Tetragonal Ba6ZnAu from first principles

This crystal was built from Ba6MgAg (I4/mmm) by replacing Ag by Au, then replacing Mg by Zn.

The DFT code relaxed the cell in r2SCAN, with the DFT code's soft PAW datasets, plane waves to 500 eV, Gaussian smearing of 0.1 eV. A copy was also relaxed with the hybrid HSE06, PBEsol and the machine-learned potential PET-MAD-S 1.6.

Computing times, on virtual CPUs of a shared AMD EPYC server
Method | k-points | One run
r2SCAN | 6×6×6 | 57 s on 1 CPU
PBEsol | 6×6×6 | 68 s on 1 CPU
r2SCAN+rVV10 | 6×6×6 | 60 s on 1 CPU
HSE06 | 5×5×5 | 51 s on 8 CPUs
PET-MAD-S 1.6 | n/a | under 1 s on 1 CPU
One run is the wall time to compute the 8-atom cell from scratch, at fixed geometry with those k-points, plus any analysis of its bands, orbitals and charges, which differs between methods.

HSE06 tends to make a metal's bands too wide and its moments too large, so a GGA is often nearer to measurement. The density of states is a broadened average over interpolated bands, and can be 20% or more from the value at the Fermi level itself.

data_Ba6ZnAu
_symmetry_space_group_name_H-M 'I4/mmm'
_symmetry_Int_Tables_number 139
_cell_length_a 5.854
_cell_length_b 5.854
_cell_length_c 22.429
_cell_angle_alpha 90
_cell_angle_beta 90
_cell_angle_gamma 90
loop_
_atom_site_label
_atom_site_fract_x
_atom_site_fract_y
_atom_site_fract_z
Zn1 0 0 0
Au1 0 0 0.5
Ba1 0 0 0.2466
Ba2 0 0.5 0.0836

Property | r2SCAN | HSE06 | PBEsol | PET-MAD-S 1.6
Formation energy (eV/atom) | −0.237 | −0.199 | −0.205 | −0.248
Volume per atom (Å³) | 48.04 | 49.40 | 43.78 | 46.81
Bulk modulus (GPa) | n/a | n/a | n/a | 14
Density of states at E_F (states/eV per atom) | 1.08 | 1.06 | 1.17 | n/a
Highest phonon at Γ (cm⁻¹) | n/a | n/a | 104 | 103

It has no band gap in r2SCAN, and the states at the Fermi level are mainly Ba d and Ba s. It has none in HSE06 either.

At 0 K, PBEsol finds no imaginary vibration at the zone centre, though PET-MAD-S 1.6 finds a vibration that is very soft or unstable.